Trigonal Ba8NiPt3 from first principles

This crystal was derived from Ba2Pt (R-3m) by replacing 25% of the Pt by Ni in an ordered pattern.

Structure relaxed by r2SCAN in a DFT program. Relaxed separately: the hybrid HSE06, PBEsol and the machine-learned potential SevenNet-0.

Computing times, on virtual CPUs of a shared Intel Xeon server
Method | k-points | One run
r2SCAN | 5×5×5 | 2.7 min on 2 CPUs
PBEsol | 5×5×5 | 3.4 min on 2 CPUs
r2SCAN+rVV10 | 5×5×5 | 83 s on 2 CPUs
HSE06 | 5×5×5 | 2.6 min on 16 CPUs
HISS | 5×5×5 | 1.9 min on 16 CPUs
SevenNet-0 | n/a | under 1 s on 1 CPU
One run is the wall time to compute the 12-atom cell from scratch, at fixed geometry with those k-points, plus any analysis of its bands, orbitals and charges, which differs between methods.

The properties listed below are for a state with no moment on Ni. HSE06 tends to make a metal's bands too wide and its moments too large, so a GGA is often nearer to measurement. The density of states is a broadened average over interpolated bands, and can be 20% or more from the value at the Fermi level itself. The k-mesh alone can make changes of about 3% in the density of states, so its trend here is hardly resolved.

data_Ba8NiPt3
_symmetry_space_group_name_H-M 'R-3m'
_symmetry_Int_Tables_number 166
_cell_length_a 9.138
_cell_length_b 9.138
_cell_length_c 22.618
_cell_angle_alpha 90
_cell_angle_beta 90
_cell_angle_gamma 120
loop_
_atom_site_label
_atom_site_fract_x
_atom_site_fract_y
_atom_site_fract_z
Ba1 0.1657 0.3315 0.0738
Ba2 0 0 0.259
Ni1 0 0 0
Pt1 0 0.5 0

Formation energy (eV/atom): r2SCAN gives −0.519, HSE06 gives −0.528, PBEsol gives −0.437, SevenNet-0 gives −0.563
Volume per atom (Å³): r2SCAN gives 45.44, HSE06 gives 45.75, PBEsol gives 41.86, SevenNet-0 gives 49.21
Bulk modulus (GPa): PBEsol gives 15
Density of states within 0.4 eV of E_F (states/eV per atom): r2SCAN gives 0.63, HSE06 gives 0.53, PBEsol gives 0.62
Shear modulus (GPa): PBEsol gives 7
Debye temperature from elasticity (K): PBEsol gives 106

It has no band gap in r2SCAN. It has none in HSE06 or HISS either.

At 0 K, r2SCAN finds no imaginary vibration at the zone centre, though SevenNet-0 finds almost no stiffness against one strain.